Relaxed structures: CrZrTaC3

In CrZrTaC3, one C atom in 15 (site 1 of 3) was replaced by B, N or S. All runs used one cell of 30 atoms, in which the atoms and the lattice relaxed.

CrZrTaC3 (started in Imm2), spin-polarized, relaxed in HSE06 (doubtful):
{"group": "C2", "cell": {"a": 5.5, "b": 9.409, "c": 3.178, "beta": 125.28}, "sites": [["C", "2b", 0, 0.1692, 0.5], ["C", "2b", 0, 0.4921, 0.5], ["C", "2b", 0, 0.8409, 0.5], ["Cr", "2a", 0, 0.0001, 0], ["Ta", "2a", 0, 0.3326, 0], ["Zr", "2a", 0, 0.665, 0]]}

B substituting for C (site 1 of 3) in CrZrTaC3 (Imm2), 1 in 15, spin-polarized, relaxed in PBEsol:
30
Lattice="-4.7056 -2.2399 -4.6317 -4.7056 -2.2399 4.6317 -6.2759 4.4834 0" pbc="T T T"
C -6.272 -2.24 -3.119
Zr -9.416 0.043 -3.096
Zr -6.273 0.003 -3.088
C -9.42 2.25 -3.129
Ta -4.712 -2.233 -1.558
Ta -7.844 2.243 -1.554
Ta -7.831 -2.246 -1.546
C -10.973 0.007 -1.422
C -7.855 0.003 -1.441
C -4.706 0.001 -1.417
C -9.412 -2.239 -0.074
C -6.276 -2.242 -0.065
C -9.406 2.242 -0.068
C -6.282 2.244 -0.068
Cr -12.55 0.003 0.016
Cr -9.37 0.012 0.031
Cr -6.358 0.006 0.007
Cr -3.054 -0.004 0.007
Cr -0.042 -0.01 0.031
B -4.706 0.001 1.413
Zr -7.845 -2.241 1.544
C -10.974 -0.004 1.503
C -7.846 0.003 1.513
Zr -10.978 2.202 1.536
Zr -7.844 2.243 1.55
Ta -9.406 -0.005 3.074
Ta -6.287 0.008 3.085
C -6.263 -2.241 3.191
C -9.421 2.239 3.21
C -7.842 0.004 4.567

B substituting for C (site 1 of 3) in CrZrTaC3 (Imm2), 1 in 15, spin-polarized, relaxed in r2SCAN (doubtful):
30
Lattice="-4.7765 -2.2577 -4.7067 -4.7765 -2.2577 4.7067 -6.3687 4.5154 0" pbc="T T T"
Zr -9.555 0.045 -3.154
C -6.363 -2.257 -3.122
Zr -6.368 0 -3.148
C -9.553 2.263 -3.125
Ta -7.951 -2.258 -1.564
Ta -4.784 -2.249 -1.578
Ta -7.961 2.258 -1.558
C -11.141 0.006 -1.479
C -7.968 0.003 -1.481
C -4.776 0 -1.481
C -9.553 -2.258 -0.079
C -6.371 -2.262 -0.073
C -9.549 2.255 -0.072
C -6.372 2.261 -0.072
Cr -12.737 0 -0.004
Cr -9.552 0.002 0
Cr -6.409 -0.003 -0.001
Cr -3.144 0.003 -0.001
Cr -6.37 4.514 0
B -4.776 0 1.498
Zr -7.961 -2.257 1.559
C -11.145 -0.005 1.582
C -7.966 -0.001 1.585
Zr -11.143 2.213 1.553
Zr -7.961 2.258 1.565
Ta -9.545 -0.009 3.128
Ta -6.378 0 3.143
C -6.361 -2.26 3.226
C -9.557 2.251 3.227
C -7.959 0.004 4.634

B substituting for C (site 1 of 3) in CrZrTaC3 (Imm2), 1 in 15, spin-polarized, relaxed in HSE06 (doubtful):
30
Lattice="-4.7733 -2.2459 -4.7097 -4.7733 -2.2459 4.7097 -6.3682 4.4998 0" pbc="T T T"
Zr -6.365 0.003 -3.151
Zr -9.553 0.053 -3.156
C -6.356 -2.243 -3.109
C -9.549 2.255 -3.116
Ta -7.939 -2.243 -1.558
Ta -4.781 -2.235 -1.578
Ta -7.959 2.252 -1.552
C -11.135 0.009 -1.497
C -7.968 0.005 -1.497
C -4.774 0.002 -1.5
C -9.548 -2.244 -0.074
C -6.366 -2.249 -0.07
C -9.545 2.25 -0.069
C -6.372 2.254 -0.069
Cr -12.732 0.006 -0.005
Cr -9.551 0.004 -0.003
Cr -6.405 0 -0.003
Cr -3.144 0.005 -0.003
B -4.774 0.002 1.508
Zr -7.957 -2.244 1.558
C -11.141 0.004 1.593
C -7.966 0.002 1.6
Zr -11.137 2.206 1.553
Zr -7.959 2.252 1.564
Ta -9.541 -0.006 3.132
C -6.354 -2.246 3.212
Ta -6.383 0.002 3.151
C -9.555 2.25 3.213
C -7.956 0.008 4.64
Cr -4.771 -2.246 4.707

N substituting for C (site 1 of 3) in CrZrTaC3 (Imm2), 1 in 15, spin-polarized, relaxed in PBEsol:
30
Lattice="-4.7127 -2.2258 -4.6438 -4.7127 -2.2258 4.6438 -6.2819 4.448 0" pbc="T T T"
Cr -4.718 -2.229 -4.611
C -6.291 -2.229 -3.126
Zr -9.421 -0.047 -3.101
Zr -6.281 -0.004 -3.106
C -9.428 2.206 -3.14
Ta -10.982 2.215 -1.558
Ta -7.853 2.223 -1.586
Ta -7.823 -2.24 -1.521
C -10.993 -0.009 -1.431
C -7.853 -0.006 -1.434
C -4.712 -0.001 -1.422
C -9.425 -2.227 -0.069
C -6.274 -2.216 -0.069
Cr -6.337 0.008 -0.081
Cr -3.087 -0.01 -0.081
C -9.421 2.236 -0.073
C -6.285 2.21 -0.073
Cr -12.566 -0.003 0.026
Cr -9.419 0 0.032
Zr -7.857 -2.224 1.538
Zr -4.716 -2.181 1.543
C -10.991 0.014 1.503
C -7.847 0.001 1.518
Zr -7.853 2.223 1.527
N -4.712 -0.001 1.588
Ta -9.438 0.005 3.086
Ta -6.314 0.012 3.123
C -6.284 -2.222 3.21
C -9.426 2.229 3.213
C -7.863 -0.012 4.575

N substituting for C (site 1 of 3) in CrZrTaC3 (Imm2), 1 in 15, spin-polarized, relaxed in r2SCAN (doubtful):
30
Lattice="-4.7721 -2.2456 -4.7193 -4.7721 -2.2456 4.7193 -6.3615 4.4886 0" pbc="T T T"
Zr -9.542 -0.035 -3.161
Zr -6.361 -0.006 -3.156
C -6.374 -2.25 -3.124
C -9.542 2.23 -3.132
Ta -11.117 2.235 -1.584
Ta -7.952 2.243 -1.592
Ta -7.916 -2.263 -1.536
C -11.129 -0.012 -1.49
C -7.952 -0.008 -1.487
C -4.772 -0.001 -1.493
C -9.544 -2.246 -0.082
C -6.363 -2.242 -0.078
C -6.359 2.233 -0.077
C -9.546 2.254 -0.077
Cr -12.725 -0.002 0.007
Cr -9.542 0 0.001
Cr -6.375 0.002 -0.047
Cr -3.168 -0.004 -0.047
Cr -0.001 -0.001 0.001
Zr -7.952 2.243 1.545
Zr -7.955 -2.241 1.563
Zr -4.774 -2.213 1.558
C -11.135 0.011 1.588
C -7.942 0.002 1.595
N -4.772 -0.001 1.602
Ta -9.56 0.007 3.135
C -6.363 -2.239 3.233
Ta -6.4 0.015 3.183
C -9.548 2.254 3.23
C -7.952 -0.006 4.641

N substituting for C (site 1 of 3) in CrZrTaC3 (Imm2), 1 in 15, spin-polarized, relaxed in HSE06 (doubtful):
30
Lattice="-4.7632 -2.2396 -4.7086 -4.7632 -2.2396 4.7086 -6.3506 4.4783 0" pbc="T T T"
Zr -9.526 -0.029 -3.151
C -6.361 -2.242 -3.109
Zr -6.35 -0.005 -3.145
C -9.525 2.227 -3.116
Ta -11.097 2.231 -1.585
Ta -7.938 2.239 -1.586
Ta -7.899 -2.252 -1.536
C -11.107 -0.012 -1.5
C -7.939 -0.008 -1.498
C -4.763 0 -1.505
C -9.526 -2.24 -0.084
C -6.354 -2.236 -0.077
C -6.348 2.227 -0.075
C -9.529 2.251 -0.075
Cr -12.702 -0.001 0.006
Cr -9.523 0.002 0.001
Cr -6.353 0.001 -0.024
Cr -3.173 -0.002 -0.024
Cr -0.003 -0.002 0.001
Zr -7.938 2.239 1.546
Zr -7.94 -2.235 1.563
Zr -4.763 -2.211 1.557
C -11.115 0.011 1.593
C -7.928 0.002 1.599
N -4.763 0 1.585
Ta -9.543 0.007 3.124
C -6.35 -2.232 3.211
Ta -6.39 0.012 3.173
C -9.533 2.25 3.209
C -7.936 -0.004 4.631

S substituting for C (site 1 of 3) in CrZrTaC3 (Imm2), 1 in 15, spin-polarized, relaxed in PBEsol:
30
Lattice="-4.7181 -2.2509 -4.6894 -4.7181 -2.2509 4.6894 -6.3032 4.5279 0" pbc="T T T"
C -6.293 -2.258 -3.144
Zr -6.304 0.003 -3.123
Zr -9.457 0.163 -3.117
C -9.473 2.324 -3.146
Ta -4.715 -2.209 -1.561
Ta -7.873 2.272 -1.574
Ta -7.802 -2.282 -1.469
C -7.921 0.007 -1.494
C -11.01 0.017 -1.42
C -4.722 0.008 -1.444
C -6.283 -2.26 -0.055
C -9.44 -2.243 -0.069
Cr -2.835 -0.043 -0.071
Cr -6.608 0.059 -0.071
C -9.43 2.284 -0.066
C -6.317 2.26 -0.066
Cr -12.592 0.021 0.014
Cr -9.344 0.02 0.01
Cr -0.1 -0.005 0.01
S -4.722 0.008 1.287
C -10.992 -0.032 1.543
C -7.869 0.022 1.545
Zr -7.857 -2.239 1.567
Zr -11.008 2.13 1.572
Zr -7.873 2.272 1.583
Ta -9.447 -0.026 3.128
C -6.241 -2.242 3.195
Ta -6.36 0.047 3.22
C -9.455 2.276 3.27
C -7.878 0.024 4.634

S substituting for C (site 1 of 3) in CrZrTaC3 (Imm2), 1 in 15, spin-polarized, relaxed in r2SCAN (doubtful):
30
Lattice="-4.8024 -2.2702 -4.7765 -4.8024 -2.2702 4.7765 -6.4105 4.5554 0" pbc="T T T"
Zr -6.414 -0.018 -3.186
Zr -9.627 0.168 -3.195
C -6.413 -2.279 -3.133
C -9.617 2.33 -3.144
Ta -4.779 -2.239 -1.592
Ta -8.01 2.282 -1.565
Ta -7.899 -2.306 -1.472
C -11.21 0.004 -1.488
C -8.042 0.005 -1.518
C -4.805 0.005 -1.528
C -9.607 -2.266 -0.082
C -6.384 -2.281 -0.061
Cr -6.526 0.029 -0.146
Cr -3.083 -0.02 -0.146
C -9.603 2.287 -0.071
C -6.417 2.277 -0.071
Cr -12.812 0.012 -0.012
Cr -9.61 -0.012 -0.027
S -4.805 0.005 1.453
Zr -7.997 -2.243 1.59
C -11.206 -0.036 1.632
C -7.999 0.018 1.644
Zr -11.195 2.126 1.582
Zr -8.01 2.282 1.586
Ta -9.632 -0.022 3.184
C -6.37 -2.267 3.259
Ta -6.513 0.044 3.305
C -9.612 2.29 3.288
Cr -4.801 -2.249 4.75
C -8.028 0.019 4.716
